Relaxed structures: Sn3S2Se4

One point defect at a time was put into Sn3S2Se4: S vacancy (site 1 of 2); Se vacancy (site 4 of 4); Sn vacancy (site 3 of 3). The perfect cell has 36 atoms. Its lattice was held, and the atoms relaxed.

Sn3S2Se4 (P3m1), relaxed in PBE+D3(BJ) (VASP):
{"group": "P3m1", "cell": {"a": 3.783, "c": 17.822}, "sites": [["S", "1c", "2/3", "1/3", 0.0876], ["S", "1c", "2/3", "1/3", 0.4166], ["Se", "1a", 0, 0, 0.2456], ["Se", "1a", 0, 0, 0.5738], ["Se", "1a", 0, 0, 0.9165], ["Se", "1c", "2/3", "1/3", 0.7543], ["Sn", "1b", "1/3", "2/3", 0.0064], ["Sn", "1b", "1/3", "2/3", 0.3353], ["Sn", "1b", "1/3", "2/3", 0.6638]]}

A neutral S vacancy (site 1 of 2) in Sn3S2Se4 (P3m1), 36-atom cell, relaxed in PBE+D3(BJ) (VASP):
35
Lattice="7.5666 0 0 -3.7833 6.5529 0 0 0 17.8224" pbc="T T T"
Sn 3.783 0.037 0.133
Sn 0 0.226 0.751
S 3.783 2.267 1.501
S -1.694 5.192 1.616
S 1.695 5.192 1.616
Se 1.877 0.956 4.312
Se 5.69 0.956 4.312
Se 0 4.17 4.343
Se 3.783 4.242 4.35
Sn 1.891 3.14 5.949
Sn 5.676 3.14 5.949
Sn 0 6.403 5.897
Sn 3.783 6.415 5.943
S 0 2.035 7.398
S 3.783 2.039 7.367
S -1.877 5.346 7.385
S 1.877 5.346 7.385
Se 1.903 1.149 10.217
Se 5.664 1.149 10.217
Se 0 4.414 10.234
Se 3.783 4.415 10.213
Sn 0 0.062 11.804
Sn 3.783 0.07 11.832
Sn -1.892 3.334 11.838
Sn 1.892 3.334 11.838
Se 0 2.227 13.441
Se -1.892 5.543 13.437
Se 1.892 5.543 13.437
Se 3.783 2.27 13.46
Se 0 4.445 16.237
Se 1.847 1.178 16.438
Se 5.719 1.178 16.438
Se 3.783 4.89 16.365
Sn 2.054 3.454 17.683
Sn 5.513 3.454 17.683

A neutral Se vacancy (site 4 of 4) in Sn3S2Se4 (P3m1), 36-atom cell, relaxed in PBE+D3(BJ) (VASP):
35
Lattice="7.5666 0 0 -3.7833 6.5529 0 0 0 17.8224" pbc="T T T"
Sn -0.013 6.405 0.045
Sn 1.878 3.139 0.102
Sn 5.662 3.139 0.102
Sn 3.77 6.416 0.096
S 3.77 2.038 1.522
S -1.889 5.347 1.536
S 1.863 5.347 1.536
S -0.013 2.038 1.551
Se 1.889 1.157 4.386
Se 5.651 1.157 4.386
Se -0.013 4.426 4.398
Se 3.77 4.432 4.379
Sn -0.013 0.075 5.973
Sn 3.77 0.078 5.995
Sn -1.907 3.345 5.993
Sn 1.88 3.345 5.993
S -0.013 2.242 7.437
S -1.903 5.547 7.436
S 1.877 5.547 7.436
S 3.77 2.282 7.454
Se -0.013 4.432 10.178
Se 1.866 1.174 10.313
Se 5.674 1.174 10.313
Se 3.77 4.872 10.292
Sn 2.035 3.43 11.615
Sn 5.505 3.43 11.615
Sn 3.77 0.03 11.883
Sn -0.013 0.3 12.409
Se 3.77 2.231 13.428
Se -1.752 5.208 13.52
Se 1.726 5.208 13.52
Se 1.862 0.956 16.284
Se 5.678 0.956 16.284
Se -0.013 4.173 16.311
Se 3.77 4.24 16.322

A neutral Sn vacancy (site 3 of 3) in Sn3S2Se4 (P3m1), 36-atom cell, relaxed in PBE+D3(BJ) (VASP):
35
Lattice="7.5666 0 0 -3.7833 6.5529 0 0 0 17.8224" pbc="T T T"
Sn 5.691 3.207 0.049
Sn 1.904 3.208 0.119
Sn 0.012 6.466 0.1
Sn 3.795 6.48 0.133
S 3.798 2.122 1.526
S -1.877 5.353 1.548
S -0.031 2.116 1.558
S 1.896 5.4 1.575
Se 1.743 0.999 4.306
Se 5.524 1.022 4.323
Se -0.157 4.292 4.326
Se 3.645 4.288 4.323
Sn 1.724 3.202 5.902
Sn 5.519 3.192 5.935
Sn -0.151 6.475 5.917
Sn 3.627 6.475 5.914
S 3.586 2.117 7.347
S -0.151 2.097 7.38
S -2.054 5.374 7.388
S 1.748 5.399 7.371
Se 4.86 1.971 10.206
Se 0.225 4.286 10.326
Se 1.945 0.865 10.356
Se 3.795 5.913 10.452
Sn 0.279 6.519 11.903
Sn 1.903 3.027 12.037
Sn -1.671 3.286 12.212
Se 2.876 5.686 12.64
Se 0.096 1.979 13.575
Se -1.499 5.477 13.568
Se 3.859 2.138 13.677
Se 1.893 1.008 16.345
Se 5.689 0.993 16.304
Se 0.077 4.29 16.309
Se 3.788 4.339 16.308
